Relaxed structures: CaMgGe2Si2

One point defect at a time was put into CaMgGe2Si2: Ge-on-Si antisite (site 1 of 2); C interstitial. The perfect cell has 24 atoms. Its lattice was held, and the atoms relaxed.

A neutral Ge-on-Si antisite (site 1 of 2) in CaMgGe2Si2 (R3m), 24-atom cell, relaxed in PBEsol:
{"group": "R3m", "cell": {"a": 7.68, "c": 29.553}, "sites": [["Ca", "3a", 0, 0, 0.0841], ["Ca", "9b", 0.0003, 0.5002, 0.0827], ["Ge", "3a", 0, 0, 0.1897], ["Ge", "3a", 0, 0, 0.3479], ["Ge", "3a", 0, 0, 0.6467], ["Ge", "9b", 0.1668, 0.3336, 0.9773], ["Ge", "9b", 0.1685, 0.337, 0.6821], ["Mg", "3a", 0, 0, 0.9154], ["Mg", "9b", 0.1718, 0.3437, 0.2491], ["Si", "3a", 0, 0, 0.8208], ["Si", "9b", 0.0014, 0.5007, 0.1871], ["Si", "9b", 0.1685, 0.3371, 0.1535]]}

A neutral C interstitial in CaMgGe2Si2 (R3m), 24-atom cell, relaxed in PBEsol:
25
Lattice="6.6512 3.8401 0 0 -7.6802 0 2.2171 3.8401 -9.8511" pbc="T T T"
Ge 7.83 2.044 -9.323
Ge 4.418 4.014 -9.323
Ge 7.676 5.717 -9.177
Ge 4.491 0.201 -8.711
Mg 2.217 -3.738 -7.477
Mg 5.73 2.347 -7.494
Mg 5.486 -2.072 -7.311
Mg 2.025 -0.074 -7.311
Si 6.696 -0.175 -5.76
Si 3.062 1.923 -5.76
Si 3.277 -1.903 -5.531
Si 5.249 1.514 -5.001
Si 6.463 3.617 -4.979
Si 2.168 -3.823 -4.591
Si 5.511 -1.896 -4.538
Si 2.165 0.036 -4.538
C 5.818 2.499 -3.577
Ca 6.61 0.318 -2.615
Ca 3.533 2.095 -2.615
Ca 3.277 -1.902 -2.439
Ca 6.714 4.052 -2.083
Ge 4.405 0.052 -0.607
Ge 1.288 -5.347 -0.398
Ge 4.323 -3.791 -0.272
Ge 1.118 -1.941 -0.272
